Hexagonal RbK2Mn3F9 from first principles

The starting structure is that of RbCoF3 (P63/mmc), with Co replaced by Mn, and the Rb on one of its sites replaced by K.

Method
VASP relaxed the atoms and the lattice in PBE+U, with PBE PAW potentials (F, K_sv, Mn_pv, Rb_sv), a 520 eV cutoff, Gaussian smearing of 0.05 eV, U = 3.9 eV on Mn d and 4×4×2 k-points along the computed cell's own vectors. r2SCAN was run once at that geometry, with no U, from the same starting spins. The spins are collinear and spin–orbit coupling is left out, so no moment has an orbital part. An atom's moment is the part within a sphere round it, so the atoms' moments needn't add up to the cell's. In a test, such moments on V to Ni lay typically 0.2 to 0.4 μB from measured ordered moments. In a test, a search of spin orders like the one below ended with antiparallel spins for three in four known antiferromagnets, and with parallel ones for seven in eight ferromagnets.

Computing times, on virtual CPUs of a shared Intel Xeon server
Method | k-points | Work | Runs | Total CPU time
PBE+U (VASP) | 4×4×2 | 1 cell of 30 atoms, relaxed | 6 | 4.6 h
r2SCAN (VASP) | 4×4×2 | 1 cell of 30 atoms, fixed geometry | 1 | 1.7 h
A total includes any relaxation, mostly from another method's geometry, and further runs for band edges, spin states, other properties or references, whose cells and meshes can differ.

The PBE+U formation energy is against the pure elements, each relaxed by the same method but with no U on Mn. It includes the fitted corrections of Wang et al. (2021) that the Materials Project uses: −0.462 eV for each F and −1.668 eV for each Mn. In a test on known compounds, such values lay typically 0.05 eV per atom from measured enthalpies, and over 0.18 in one case of ten. It doesn't show whether the crystal is stable against other compounds.

Structure
The crystal is hexagonal (P63/mmc). Its 30-atom cell in POSCAR format:
RbK2Mn3F9
1.0
6.1102 0 0
-3.0551 5.2916 0
0 0 15.1131
F K Mn Rb
18 4 6 2
Direct
0.5126 0.4874 0.25
0.4874 0.9749 0.75
0.1644 0.8356 0.9184
0.8356 0.1644 0.4184
0.3288 0.1644 0.0816
0.6712 0.8356 0.9184
0.6712 0.8356 0.5816
0.1644 0.8356 0.5816
0.8356 0.6712 0.4184
0.4874 0.5126 0.75
0.8356 0.6712 0.0816
0.1644 0.3288 0.9184
0.9749 0.4874 0.25
0.0251 0.5126 0.75
0.3288 0.1644 0.4184
0.5126 0.0251 0.25
0.8356 0.1644 0.0816
0.1644 0.3288 0.5816
0.3333 0.6667 0.3933
0.6667 0.3333 0.8933
0.3333 0.6667 0.1067
0.6667 0.3333 0.6067
0.6667 0.3333 0.1532
0.3333 0.6667 0.6532
0.3333 0.6667 0.8468
0 0 0.5
0 0 0
0.6667 0.3333 0.3468
0 0 0.25
0 0 0.75

Spin moments in μB, in the same order of atoms:
PBE+U: 0.00 0.00 0.00 0.00 0.00 0.00 0.00 0.00 0.00 0.00 0.00 0.00 0.00 0.00 0.00 0.00 0.00 0.00 0.00 0.00 0.00 0.00 4.65 −4.65 4.65 4.66 −4.66 −4.65 0.00 0.00
r2SCAN: 0.00 0.00 0.01 −0.01 0.01 0.01 −0.01 −0.01 −0.01 0.00 0.01 0.01 0.00 0.00 −0.01 0.00 0.01 −0.01 0.00 0.00 0.00 0.00 4.59 −4.59 4.59 4.59 −4.59 −4.59 0.00 0.00

Results
Property | Method and value
Net spin moment of the 30-atom cell | PBE+U gives 0.00 μB, r2SCAN gives 0.00 μB
Formation energy | PBE+U gives −3.011 eV/atom
Volume | PBE+U gives 16.29 Å³ per atom

In PBE+U the state given has antiparallel spins that cancel, and a gap at the computed k-points. Its spins started with sizes of 5 μB on Mn. The crystal was first relaxed from a start with parallel spins, and two other patterns of signs were then tried at that geometry. The lower lay 20 meV per atom of Mn below the first state, so it was relaxed in its turn and is the one given. The first had parallel spins, with a net moment of 30.00 μB for this cell. An order that wasn't tried may lie lower. The relaxation kept the symmetry of the atoms and their starting spins. Any distortions of under 0.02 Å were then averaged out.